Relaxed structures: GaAl4Sb5

Films of GaAl4Sb5 with (100) faces were cut to different thicknesses. Each has the bulk's composition, and bare surfaces. Indices refer to the conventional cell of the ordered crystal (I-4m2). On the cubic axes of the simpler crystal in which Al and Ga aren't told apart, (100) is of the type {110}. The in-plane lattice was held at the bulk's, and all atoms relaxed.

The (100) surface of GaAl4Sb5 (I-4m2), 4.4 Å film, relaxed in HSE06 (VASP):
20
Lattice="4.3628 0 0 0 30.7754 0 0 0 15.1801" pbc="T T F"
Sb 0 23.328 6.025
Sb 0 5.051 6.216
Sb 0 10.848 6.22
Sb 0 29.39 6.304
Sb 0 17.247 6.372
Al 2.181 24.324 7.18
Al 2.181 11.935 7.27
Ga 2.181 30.498 7.316
Al 2.181 6.014 7.389
Al 2.181 18.324 7.429
Al 0 2.936 7.752
Al 0 21.402 7.791
Ga 0 15.11 7.864
Al 0 27.323 7.91
Al 0 8.936 8
Sb 2.181 1.859 8.808
Sb 2.181 14.002 8.876
Sb 2.181 20.439 8.964
Sb 2.181 26.235 8.961
Sb 2.181 7.941 9.155

The (100) surface of GaAl4Sb5 (I-4m2), 4.4 Å film, relaxed in PBEsol (VASP):
20
Lattice="4.36 0 0 0 30.7149 0 0 0 15.1801" pbc="T T F"
Sb 0 23.242 5.798
Sb 0 5.37 6.099
Sb 0 10.512 6.145
Sb 0 17.45 6.598
Sb 0 29.244 6.636
Al 2.18 11.673 7.122
Al 2.18 24.064 7.125
Al 0 3.144 7.506
Al 2.18 6.121 7.455
Ga 2.18 30.432 7.502
Ga 0 15.075 7.678
Al 2.18 18.502 7.674
Al 0 21.478 7.725
Al 0 8.707 8.055
Al 0 27.03 8.058
Sb 2.18 13.887 8.544
Sb 2.18 2.093 8.582
Sb 2.18 25.87 9.035
Sb 2.18 20.728 9.081
Sb 2.18 7.885 9.382

The (100) surface of GaAl4Sb5 (I-4m2), 4.4 Å film, relaxed in r2SCAN (VASP):
20
Lattice="4.3697 0 0 0 30.8187 0 0 0 15.1801" pbc="T T F"
Sb 0 23.366 6.022
Sb 0 5.064 6.218
Sb 0 10.862 6.217
Sb 0 29.428 6.309
Sb 0 17.264 6.389
Al 2.185 24.363 7.176
Al 2.185 11.952 7.261
Ga 2.185 30.533 7.313
Al 2.185 6.029 7.389
Al 2.185 18.346 7.439
Al 0 2.936 7.741
Al 0 21.439 7.791
Ga 0 15.123 7.867
Al 0 27.362 7.919
Al 0 8.953 8.004
Sb 2.185 1.855 8.791
Sb 2.185 14.019 8.871
Sb 2.185 20.473 8.962
Sb 2.185 26.272 8.963
Sb 2.185 7.957 9.158

The (100) surface of GaAl4Sb5 (I-4m2), 6.5 Å film, relaxed in HSE06 (VASP):
30
Lattice="4.3628 0 0 0 30.7754 0 0 0 17.3601" pbc="T T F"
Sb 0 4.592 6.247
Sb 0 10.751 6.249
Sb 0 16.886 6.242
Sb 0 23.039 6.249
Sb 0 29.211 6.258
Al 2.181 18.221 6.938
Al 2.181 5.914 6.96
Al 2.181 12.074 6.959
Al 2.181 24.361 6.961
Ga 2.181 30.536 6.961
Sb 2.181 1.79 8.68
Al 0 3.383 8.68
Sb 2.181 7.949 8.68
Al 0 9.543 8.68
Sb 2.181 14.108 8.68
Ga 0 15.702 8.68
Sb 2.181 20.236 8.68
Al 0 21.831 8.68
Sb 2.181 26.398 8.68
Al 0 27.99 8.68
Al 2.181 5.914 10.4
Al 2.181 12.074 10.401
Al 2.181 18.221 10.422
Al 2.181 24.361 10.399
Ga 2.181 30.536 10.399
Sb 0 4.592 11.113
Sb 0 10.751 11.111
Sb 0 16.886 11.118
Sb 0 23.039 11.111
Sb 0 29.211 11.102

The (100) surface of GaAl4Sb5 (I-4m2), 6.5 Å film, relaxed in PBEsol (VASP):
30
Lattice="4.36 0 0 0 30.7149 0 0 0 17.3601" pbc="T T F"
Sb 0 4.565 6.234
Sb 0 10.717 6.235
Sb 0 16.834 6.239
Sb 0 22.991 6.236
Sb 0 29.161 6.248
Al 2.18 5.88 6.988
Al 2.18 12.033 6.988
Al 2.18 18.171 6.964
Al 2.18 24.304 6.991
Ga 2.18 30.468 6.983
Sb 2.18 1.793 8.68
Al 0 3.398 8.68
Sb 2.18 7.945 8.68
Al 0 9.551 8.68
Sb 2.18 14.098 8.68
Ga 0 15.695 8.68
Sb 2.18 20.215 8.68
Al 0 21.822 8.68
Sb 2.18 26.374 8.68
Al 0 27.976 8.68
Al 2.18 5.88 10.372
Al 2.18 12.033 10.372
Al 2.18 18.171 10.396
Al 2.18 24.304 10.369
Ga 2.18 30.468 10.377
Sb 0 4.565 11.126
Sb 0 10.717 11.125
Sb 0 16.834 11.121
Sb 0 22.991 11.124
Sb 0 29.161 11.112

The (100) surface of GaAl4Sb5 (I-4m2), 6.5 Å film, relaxed in r2SCAN (VASP):
30
Lattice="4.3697 0 0 0 30.8187 0 0 0 17.3601" pbc="T T F"
Sb 0 4.596 6.239
Sb 0 10.767 6.244
Sb 0 16.904 6.24
Sb 0 23.074 6.243
Sb 0 29.265 6.258
Al 2.185 18.243 6.93
Al 2.185 5.919 6.95
Al 2.185 12.092 6.952
Al 2.185 24.396 6.955
Ga 2.185 30.58 6.968
Sb 2.185 1.794 8.68
Al 0 3.391 8.68
Sb 2.185 7.953 8.68
Al 0 9.554 8.68
Sb 2.185 14.127 8.68
Ga 0 15.723 8.68
Sb 2.185 20.26 8.68
Al 0 21.861 8.68
Sb 2.185 26.436 8.68
Al 0 28.034 8.68
Al 2.185 5.919 10.41
Al 2.185 12.092 10.409
Al 2.185 18.243 10.43
Al 2.185 24.396 10.405
Ga 2.185 30.58 10.392
Sb 0 4.596 11.121
Sb 0 10.767 11.116
Sb 0 16.904 11.12
Sb 0 23.074 11.117
Sb 0 29.265 11.102

The (100) surface of GaAl4Sb5 (I-4m2), 8.7 Å film, relaxed in HSE06 (VASP):
40
Lattice="4.3628 0 0 0 30.7754 0 0 0 19.5402" pbc="T T F"
Sb 0 4.592 6.205
Sb 0 10.75 6.218
Sb 0 16.878 6.232
Sb 0 23.043 6.21
Sb 0 29.216 6.212
Ga 2.181 30.467 7.046
Al 2.181 5.834 7.061
Al 2.181 11.994 7.07
Al 2.181 18.143 7.06
Al 2.181 24.288 7.061
Al 0 3.262 8.533
Al 0 9.421 8.545
Al 0 21.726 8.545
Al 0 27.88 8.537
Ga 0 15.566 8.568
Sb 2.181 1.707 8.742
Sb 2.181 26.324 8.746
Sb 2.181 7.864 8.754
Sb 2.181 14.018 8.768
Sb 2.181 20.168 8.758
Sb 0 4.781 10.783
Sb 0 10.936 10.794
Sb 0 17.095 10.798
Sb 0 23.252 10.787
Sb 0 29.406 10.772
Ga 2.181 0.179 10.972
Al 2.181 6.338 10.995
Al 2.181 12.492 11.003
Al 2.181 18.65 11.007
Al 2.181 24.809 10.995
Al 0 2.755 12.48
Al 0 8.9 12.479
Ga 0 15.079 12.494
Al 0 21.222 12.479
Al 0 27.382 12.47
Sb 2.181 1.49 13.308
Sb 2.181 7.655 13.33
Sb 2.181 13.828 13.328
Sb 2.181 19.979 13.336
Sb 2.181 26.137 13.322

The (100) surface of GaAl4Sb5 (I-4m2), 8.7 Å film, relaxed in PBEsol (VASP):
40
Lattice="4.36 0 0 0 30.7149 0 0 0 19.5402" pbc="T T F"
Sb 0 4.57 6.192
Sb 0 10.726 6.197
Sb 0 16.832 6.234
Sb 0 22.995 6.199
Sb 0 29.167 6.21
Al 2.18 5.795 7.096
Al 2.18 11.952 7.097
Al 2.18 18.088 7.095
Al 2.18 24.221 7.099
Ga 2.18 30.394 7.073
Al 0 3.263 8.532
Al 0 9.419 8.534
Al 0 21.7 8.544
Al 0 27.843 8.541
Ga 0 15.545 8.571
Sb 2.18 1.705 8.749
Sb 2.18 7.86 8.755
Sb 2.18 14.006 8.768
Sb 2.18 20.141 8.766
Sb 2.18 26.285 8.757
Sb 0 4.784 10.774
Sb 0 10.928 10.783
Sb 0 17.063 10.791
Sb 0 23.218 10.786
Sb 0 29.363 10.772
Ga 2.18 0.188 10.969
Al 2.18 6.343 10.996
Al 2.18 12.486 11
Al 2.18 18.621 11.008
Al 2.18 24.776 11.006
Al 0 2.731 12.445
Al 0 8.864 12.441
Al 0 21.152 12.444
Al 0 27.31 12.443
Ga 0 15.037 12.467
Sb 2.18 1.474 13.306
Sb 2.18 7.637 13.341
Sb 2.18 13.809 13.33
Sb 2.18 19.927 13.348
Sb 2.18 26.083 13.343

The (100) surface of GaAl4Sb5 (I-4m2), 8.7 Å film, relaxed in r2SCAN (VASP):
40
Lattice="4.3697 0 0 0 30.8187 0 0 0 19.5402" pbc="T T F"
Sb 0 4.594 6.199
Sb 0 10.764 6.212
Sb 0 16.89 6.236
Sb 0 23.075 6.205
Sb 0 29.264 6.213
Al 2.185 5.844 7.044
Al 2.185 18.165 7.047
Al 2.185 24.326 7.045
Ga 2.185 30.511 7.042
Al 2.185 12.016 7.052
Al 0 3.267 8.538
Al 0 9.437 8.547
Al 0 21.759 8.548
Al 0 27.922 8.541
Ga 0 15.587 8.578
Sb 2.185 1.708 8.735
Sb 2.185 7.874 8.741
Sb 2.185 20.196 8.746
Sb 2.185 26.361 8.736
Sb 2.185 14.038 8.758
Sb 0 4.787 10.794
Sb 0 10.952 10.804
Sb 0 17.117 10.805
Sb 0 23.284 10.799
Sb 0 29.447 10.782
Ga 2.185 0.177 10.962
Al 2.185 6.349 10.993
Al 2.185 12.513 10.999
Al 2.185 18.676 11.002
Al 2.185 24.846 10.994
Al 0 2.756 12.493
Al 0 8.917 12.496
Ga 0 15.101 12.498
Al 0 21.253 12.496
Al 0 27.425 12.488
Sb 2.185 1.48 13.304
Sb 2.185 7.666 13.335
Sb 2.185 13.854 13.327
Sb 2.185 20.003 13.341
Sb 2.185 26.174 13.329
